Relaxed structures: Ge3Si3N8

One point defect at a time was put into Ge3Si3N8: Ge-on-Si antisite (6-fold site); Si vacancy (4-fold site). The perfect cell has 28 atoms. Its lattice was held, and the atoms relaxed.

A neutral Ge-on-Si antisite (6-fold site) in Ge3Si3N8 (R-3m), 28-atom cell, relaxed in PBEsol (Quantum ESPRESSO):
{"group": "R-3m", "cell": {"a": 5.654, "c": 27.68}, "sites": [["Ge", "3b", 0, 0, 0.5], ["Ge", "18h", 0.0011, 0.5005, 0.7494], ["N", "6c", 0, 0, 0.123], ["N", "6c", 0, 0, 0.3771], ["N", "18h", 0.0085, 0.5042, 0.124], ["N", "18h", 0.0169, 0.5085, 0.6264], ["Si", "3a", 0, 0, 0], ["Si", "6c", 0, 0, 0.1875], ["Si", "6c", 0, 0, 0.3131]]}
